Relaxed structures: GaAlAs2

In GaAlAs2, every As atom was replaced by P or Sb. Each began in the structure of GaAlAs2, and the atoms and the lattice relaxed within its symmetry.

GaAlP2 (P-4m2), held on the lattice of GaAlAs2, relaxed in PBEsol (VASP):
{"group": "P-4m2", "cell": {"a": 4.015, "c": 11.316}, "sites": [["Al", "2g", 0, 0.5, 0.8746], ["Ga", "2g", 0, 0.5, 0.3754], ["P", "1a", 0, 0, 0], ["P", "1d", 0, 0, 0.5], ["P", "2f", 0.5, 0.5, 0.2503]]}
